Relaxed structures: Fe2Co4Ni

Films of Fe2Co4Ni with (100) faces were cut to different thicknesses. Each has the bulk's composition, and bare surfaces. Indices refer to the conventional cell of the ordered crystal (C2/m). The in-plane lattice was held at the bulk's, and all atoms relaxed.

The (100) surface of Fe2Co4Ni (C2/m), 5.0 Å film, spin-polarized, relaxed in PBEsol:
7
Lattice="2.4833 0 0 0 6.0457 0 0 0 17.2535" pbc="T T F"
Co 0 0.791 6.591
Co 0 2.94 7.594
Fe 1.242 4.998 7.559
Ni 1.242 1.126 8.627
Fe 1.242 3.299 9.694
Co 0 5.357 9.66
Co 0 1.461 10.662

The (100) surface of Fe2Co4Ni (C2/m), 9.9 Å film, spin-polarized, relaxed in PBEsol:
14
Lattice="2.4833 0 0 0 6.0457 0 0 0 22.221" pbc="T T F"
Co 0 1.04 6.591
Fe 1.242 5.101 7.285
Co 0 3.082 7.832
Ni 1.242 1.122 8.631
Co 0 5.185 9.389
Fe 1.242 3.17 9.981
Co 0 1.161 10.756
Co 1.242 5.239 11.465
Fe 0 3.23 12.24
Co 1.242 1.215 12.832
Ni 0 5.278 13.59
Co 1.242 3.318 14.389
Fe 0 1.299 14.936
Co 1.242 5.36 15.63

The (100) surface of Fe2Co4Ni (C2/m), 14.9 Å film, spin-polarized, relaxed in PBEsol:
21
Lattice="2.4833 0 0 0 6.0457 0 0 0 27.1885" pbc="T T F"
Co 0 1.044 6.59
Fe 1.242 5.107 7.29
Co 0 3.086 7.82
Ni 1.242 1.129 8.634
Co 0 5.197 9.394
Fe 1.242 3.181 9.961
Co 0 1.172 10.766
Co 1.242 5.243 11.473
Fe 0 3.228 12.199
Co 1.242 1.209 12.858
Ni 0 5.274 13.594
Co 1.242 3.294 14.33
Fe 0 1.274 14.989
Co 1.242 5.305 15.716
Co 0 3.331 16.423
Fe 1.242 1.322 17.227
Co 0 5.351 17.794
Ni 1.242 3.373 18.555
Co 0 1.417 19.368
Fe 1.242 5.442 19.899
Co 0 3.458 20.598
